Relaxed structures: TiSn3S8

In TiSn3S8, one S atom in 16 (next to 2 Sn and 1 Ti) was replaced by P or Te. All runs used one cell of 24 atoms, in which the atoms and the lattice relaxed.

Te substituting for S (next to 2 Sn and 1 Ti) in TiSn3S8 (R-3m), 1 in 16, relaxed in r2SCAN (VASP):
24
Lattice="3.7467 6.4895 0 3.6488 -6.433 0.0246 -0.071 -4.2853 -11.8202" pbc="T T T"
Ti 0.174 -4.427 -11.759
S 3.658 -8.748 -10.351
S 5.659 -5.283 -10.351
S 1.78 -5.354 -10.303
S 3.654 -2.11 -10.249
Sn 1.811 -3.199 -8.807
Sn 5.527 -3.191 -8.845
Sn 3.676 0.031 -8.807
S 3.711 2.184 -7.394
S 3.672 -4.136 -7.323
S 1.875 -1.082 -7.326
S 5.418 -1.113 -7.323
Ti 3.576 -2.065 -5.917
S 1.878 -3.118 -4.551
S 3.639 -0.067 -4.551
S 5.402 -3.119 -4.456
S 3.641 -6.428 -4.407
Sn 3.634 -4.241 -2.998
Sn 1.819 -1.05 -3.003
Sn 5.49 -1.026 -2.998
S 3.648 -2.106 -1.558
S 1.727 1.016 -1.453
S 3.73 4.486 -1.453
Te 5.364 1.23 -1.283

Te substituting for S (next to 2 Sn and 1 Ti) in TiSn3S8 (R-3m), 1 in 16, relaxed in PBEsol (Quantum ESPRESSO):
24
Lattice="3.7274 6.456 0 3.6002 -6.3826 0.0231 -0.0784 -4.2587 -11.656" pbc="T T T"
Ti 0.208 -4.424 -11.584
S 3.608 -8.688 -10.252
S 5.601 -5.236 -10.252
S 1.795 -5.34 -10.163
S 3.611 -2.085 -10.152
Sn 1.789 -3.176 -8.678
Sn 5.469 -3.158 -8.731
Sn 3.645 0.038 -8.678
S 3.681 2.179 -7.255
S 3.641 -4.102 -7.193
S 5.373 -1.102 -7.193
S 1.813 -1.046 -7.205
Ti 3.494 -2.017 -5.835
S 1.827 -3.111 -4.515
S 3.608 -0.027 -4.515
S 3.592 -6.378 -4.383
S 5.345 -3.086 -4.419
Sn 3.593 -4.204 -2.957
Sn 1.802 -1.041 -2.968
Sn 5.437 -1.009 -2.957
S 3.603 -2.08 -1.5
S 1.738 1.018 -1.411
S 3.714 4.442 -1.411
Te 5.302 1.243 -1.224
